Relaxed structures: Ge3Si3N8

In Ge3Si3N8, one Ge atom in 6 was replaced by Al, Ga or Bi. All runs used one cell of 28 atoms, in which the atoms and the lattice relaxed.

Al substituting for Ge in Ge3Si3N8 (R-3m), 1 in 6, spin-polarized, relaxed in PBE (VASP):
{"group": "C2/m", "cell": {"a": 9.794, "b": 5.688, "c": 9.889, "beta": 109.39}, "sites": [["Al", "2c", 0, 0, 0.5], ["Ge", "2b", 0, 0.5, 0], ["Ge", "4e", 0.25, 0.25, 0], ["Ge", "4f", 0.25, 0.25, 0.5], ["N", "4i", 0.1263, 0, 0.3801], ["N", "4i", 0.1272, 0.5, 0.8815], ["N", "4i", 0.1312, 0, 0.8719], ["N", "4i", 0.1327, 0.5, 0.3713], ["N", "8j", 0.129, 0.2384, 0.6288], ["N", "8j", 0.1304, 0.2626, 0.1284], ["Si", "4i", 0.0646, 0, 0.1903], ["Si", "4i", 0.0648, 0.5, 0.6891], ["Si", "4i", 0.2463, 0, 0.7483]]}

Ga substituting for Ge in Ge3Si3N8 (R-3m), 1 in 6, relaxed in PBE (VASP):
{"group": "C2/m", "cell": {"a": 9.819, "b": 5.712, "c": 9.911, "beta": 109.34}, "sites": [["Ga", "2c", 0, 0, 0.5], ["Ge", "2b", 0, 0.5, 0], ["Ge", "4e", 0.25, 0.25, 0], ["Ge", "4f", 0.25, 0.25, 0.5], ["N", "4i", 0.1275, 0.5, 0.8825], ["N", "4i", 0.1299, 0, 0.3787], ["N", "4i", 0.1312, 0, 0.8716], ["N", "4i", 0.1321, 0.5, 0.3718], ["N", "8j", 0.1297, 0.2628, 0.1275], ["N", "8j", 0.1332, 0.2416, 0.6318], ["Si", "4i", 0.0643, 0, 0.1885], ["Si", "4i", 0.0646, 0.5, 0.6911], ["Si", "4i", 0.2491, 0, 0.7498]]}

Bi substituting for Ge in Ge3Si3N8 (R-3m), 1 in 6, relaxed in PBE (VASP):
{"group": "C2/m", "cell": {"a": 10.079, "b": 5.767, "c": 10.038, "beta": 109.32}, "sites": [["Bi", "2c", 0, 0, 0.5], ["Ge", "2b", 0, 0.5, 0], ["Ge", "4e", 0.25, 0.25, 0], ["Ge", "4f", 0.25, 0.25, 0.5], ["N", "4i", 0.1284, 0.5, 0.3715], ["N", "4i", 0.1286, 0.5, 0.8846], ["N", "4i", 0.1325, 0, 0.8725], ["N", "4i", 0.1385, 0, 0.3728], ["N", "8j", 0.127, 0.2641, 0.1251], ["N", "8j", 0.1453, 0.2506, 0.6416], ["Si", "4i", 0.0636, 0, 0.1855], ["Si", "4i", 0.0712, 0.5, 0.6972], ["Si", "4i", 0.2413, 0.5, 0.2443]]}
